Crystal record: K4Co8Sn (C2/m)

The starting structure is that of K4Au8Ga (C2/m), with Au replaced by Co, and Ga replaced by Sn.

Method
VASP relaxed the atoms and the lattice in PBE, with PBE PAW potentials (K_sv, Co, Sn_d), a 520 eV cutoff, Gaussian smearing of 0.1 eV and 5×5×3 k-points along the computed cell's own vectors. The spins are collinear and spin–orbit coupling is left out, so no moment has an orbital part. An atom's moment is the part within a sphere round it, so the atoms' moments needn't add up to the cell's. In a test, such moments on V to Ni lay typically 0.2 to 0.4 μB from measured ordered moments.

Computing times, on virtual CPUs of a shared Intel Xeon server
Method | k-points | Work | Runs | Total CPU time
PBE (VASP) | 5×5×3 | 1 cell of 26 atoms, relaxed | 6 | 17 h
A total includes any relaxation, mostly from another method's geometry, and further runs for band edges, spin states, other properties or references, whose cells and meshes can differ.

The PBE formation energy is against the pure elements, each relaxed by the same method, and has no fitted corrections. In a test on known compounds, such values lay typically 0.05 eV per atom from measured enthalpies, and over 0.18 in one case of ten.

Structure
The crystal is monoclinic (C2/m). Its 26-atom cell in fractional coordinates:
a, b, c = 5.83, 10.178, 10.07 Å; α, β, γ = 100.65°, 90°, 106.64°
K 0.4857 0.9715 0.1671
K 0.5143 0.0285 0.8329
K 0.2787 0.5574 0.0967
K 0.7213 0.4426 0.9033
K 0.224 0.4481 0.4073
K 0.776 0.5519 0.5927
K 0.0466 0.0933 0.345
K 0.9534 0.9067 0.655
Co 0.8116 0.6233 0.2854
Co 0.1884 0.3767 0.7146
Co 0.6116 0.2233 0.4612
Co 0.3884 0.7767 0.5388
Co 0.5 0 0.5
Co 0 0 0
Co 0.1107 0.2214 0.8493
Co 0.8893 0.7786 0.1507
Co 0.378 0.2144 0.638
Co 0.1637 0.7856 0.362
Co 0.622 0.7856 0.362
Co 0.8363 0.2144 0.638
Co 0.7053 0.783 0.9422
Co 0.9223 0.217 0.0578
Co 0.2947 0.217 0.0578
Co 0.0777 0.783 0.9422
Sn 0.6701 0.3401 0.232
Sn 0.3299 0.6599 0.768

Spin moments in μB, in the same order of atoms:
PBE: −0.02 −0.02 −0.02 −0.02 −0.01 −0.01 −0.02 −0.02 1.70 1.70 1.74 1.74 1.81 1.82 1.82 1.82 1.81 1.81 1.81 1.81 1.80 1.80 1.80 1.80 −0.04 −0.04

Results
Property | Method and value
Net spin moment of the 26-atom cell | PBE gives 27.47 μB
Formation energy | PBE gives 0.582 eV/atom
Volume | PBE gives 21.61 Å³ per atom

In PBE the state given has parallel spins, and no gap or one of under 0.1 eV. Its spins started with sizes of 2.5 μB on Co. The crystal was relaxed from a start with parallel spins. No other order was tried, so the true one is left open. The relaxation kept the symmetry of the atoms and their starting spins. Any distortions of under 0.02 Å were then averaged out.

As the formation energy is positive, the crystal is unstable against its elements in this method.